Relaxed structures: Ga2AlAs3

One point defect at a time was put into Ga2AlAs3: Al vacancy; Ga-on-As antisite (next to 1 Al and 3 Ga). The perfect cell has 54 atoms. Its lattice was held, and the atoms relaxed.

Ga2AlAs3 (P3m1), relaxed in PBE (GPAW):
{"group": "P3m1", "cell": {"a": 4.072, "c": 9.966}, "sites": [["Al", "1b", "1/3", "2/3", 0.6661], ["As", "1a", 0, 0, 0.25], ["As", "1b", "1/3", "2/3", 0.9154], ["As", "1c", "2/3", "1/3", 0.5849], ["Ga", "1a", 0, 0, 0.9998], ["Ga", "1c", "2/3", "1/3", 0.3338]]}

A neutral Al vacancy in Ga2AlAs3 (P3m1), 54-atom cell, spin-polarized, relaxed in PBE (GPAW):
{"group": "R3m", "cell": {"a": 12.216, "c": 29.899}, "sites": [["Al", "3a", 0, 0, 0.2225], ["Al", "3a", 0, 0, 0.5557], ["Al", "18c", 0.001, 0.3303, 0.8891], ["As", "3a", 0, 0, 0.1392], ["As", "3a", 0, 0, 0.4723], ["As", "3a", 0, 0, 0.8154], ["As", "9b", 0.1056, 0.2111, 0.9144], ["As", "9b", 0.1108, 0.5554, 0.2493], ["As", "9b", 0.111, 0.5555, 0.9163], ["As", "9b", 0.2207, 0.1104, 0.6951], ["As", "9b", 0.2214, 0.1107, 0.0276], ["As", "9b", 0.2221, 0.4442, 0.0274], ["As", "18c", 0.0013, 0.3341, 0.4725], ["Ga", "9b", 0.11, 0.555, 0.9998], ["Ga", "9b", 0.1102, 0.2204, 0.9973], ["Ga", "9b", 0.1106, 0.5553, 0.3331], ["Ga", "9b", 0.2137, 0.1068, 0.7793], ["Ga", "9b", 0.2218, 0.4435, 0.111], ["Ga", "9b", 0.222, 0.4441, 0.778]]}

A neutral Ga-on-As antisite (next to 1 Al and 3 Ga) in Ga2AlAs3 (P3m1), 54-atom cell, spin-polarized, relaxed in PBE (GPAW):
{"group": "R3m", "cell": {"a": 12.216, "c": 29.899}, "sites": [["Al", "3a", 0, 0, 0.2213], ["Al", "3a", 0, 0, 0.5565], ["Al", "3a", 0, 0, 0.8925], ["Al", "18c", 0.0005, 0.3323, 0.8892], ["As", "3a", 0, 0, 0.1386], ["As", "3a", 0, 0, 0.4737], ["As", "9b", 0.1096, 0.5548, 0.5848], ["As", "9b", 0.1104, 0.5552, 0.2491], ["As", "9b", 0.1108, 0.2216, 0.2485], ["As", "9b", 0.2206, 0.1103, 0.3619], ["As", "9b", 0.2215, 0.4429, 0.3595], ["As", "9b", 0.222, 0.4441, 0.6947], ["As", "18c", 0.002, 0.3352, 0.4726], ["Ga", "3a", 0, 0, 0.8106], ["Ga", "9b", 0.1095, 0.5547, 0.6677], ["Ga", "9b", 0.1102, 0.2203, 0.3321], ["Ga", "9b", 0.1104, 0.5552, 0.3325], ["Ga", "9b", 0.2188, 0.1094, 0.7754], ["Ga", "9b", 0.221, 0.1105, 0.4449], ["Ga", "9b", 0.222, 0.4439, 0.7778]]}
